Computed properties of CuSbSe2 (Pmn21)

The starting structure is that of SnSe (Pnma), with Sn replaced by equal parts of Cu and Sb in one ordered arrangement.

Method
We optimised the atoms and lattice with plane-wave PBE+D3(BJ) in VASP, keeping the symmetry.

Computing times, on virtual CPUs of a shared server
Method | k-points | One run
PBE+D3(BJ) (VASP) | 10×3×10 | 3.2 min on 2 CPUs
One run is the wall time to compute the 8-atom cell from scratch, at fixed geometry with those k-points, plus any analysis of its bands, orbitals and charges, which differs between methods.

A machine-learned potential finds that this structure, once disturbed, distorts and gains at least 62 meV per atom. The density of states is a broadened average over interpolated bands, and can be 20% or more from the value at the Fermi level itself.

Properties
Formation energy (eV/atom): PBE+D3(BJ) gives −0.034
Volume per atom (Å³): PBE+D3(BJ) gives 21.11
Density of states at E_F (states/eV per atom): PBE+D3(BJ) gives 0.30

It has no band gap in PBE+D3(BJ), and the states at the Fermi level are mainly Se p and Cu d.

Structure
The crystal is orthorhombic (Pmn21). Its primitive cell in extended XYZ format, in Å:
8
Lattice="3.6009 0 0 0 12.3827 0 0 0 3.787" pbc="T T T"
Cu 0 4.949 2.03
Cu 1.8 7.434 0.137
Se 0 7.534 1.983
Se 0 1.213 0.067
Se 1.8 4.849 0.089
Se 1.8 11.17 1.96
Sb 1.8 2.502 1.6
Sb 0 9.881 3.494